CsPbIBr2 (Pmn21)

CsPbIBr2 was derived from CsPbBr3 (Pnma) by replacing 33.3% of the Br by I in an ordered pattern.

How was it computed?
Structure relaxed by HSE06 in the program VASP. Relaxed separately: r2SCAN (VASP) and the machine-learned potential PET-MAD-S 1.6.

Computing times, on virtual CPUs of a shared Intel Xeon server
Method | k-points | One run
HSE06 (VASP) | 2×4×1 | 12 min on 16 CPUs
r2SCAN (VASP) | 3×5×2 | 4 min on 12 CPUs
HSE12s (VASP) | 1×3×1 | 4.2 min on 4 CPUs
PET-MAD-S 1.6 | n/a | under 1 s on 1 CPU
One run is the wall time to compute the 20-atom cell from scratch, at fixed geometry with those k-points, plus any analysis of its bands, orbitals and charges, which differs between methods. Semilocal runs correct the energies, forces and stresses of HSE06 (VASP) for a coarse k-mesh, and a single run's time leaves them out.

Spin-orbit coupling is left out of the properties listed below, though the crystal holds I and Pb. The formation energy's elemental references include the Br2 molecule and the I2 molecule. The HSE06 k-mesh is coarse, which can put its gap about 0.05 eV off.

What does the calculation predict?
Band gap (eV): HSE06 gives 3.57, r2SCAN gives 3.11
Formation energy (eV/atom): HSE06 gives −1.374, r2SCAN gives −1.519, PET-MAD-S 1.6 gives −1.528
Volume per atom (Å³): HSE06 gives 42.67, r2SCAN gives 41.43, PET-MAD-S 1.6 gives 41.24
Bulk modulus (GPa): PET-MAD-S 1.6 gives 14

In HSE06 the conduction edge is mainly Pb p.

What has been measured?
A sample of this composition has been made, with a cell that fits Pm-3m (Lin et al., 2018).

What is known of its stability?
At 0 K, PET-MAD-S 1.6 finds no imaginary vibration in a supercell of 40 atoms. Its HSE06 energy of mixing from CsPbBr3 and CsPbI3 in the Pnma structure is +9 meV/atom.

Where are the atoms?
Orthorhombic, Pmn21 (No. 31), with a = 4.707 Å, b = 10.359 Å, c = 17.504 Å
I 2a (0, 0.9480, 0.2092), 2a (0, 0.5911, 0.0076)
Br 2a (0, 0.4511, 0.2960), 2a (0, 0.0724, 0.4899), 2a (0, 0.2342, 0.8911), 2a (0, 0.7346, 0.6019)
Cs 2a (0, 0.8243, 0.8262), 2a (0, 0.3511, 0.6847)
Pb 2a (0, 0.0834, 0.0528), 2a (0, 0.5907, 0.4406)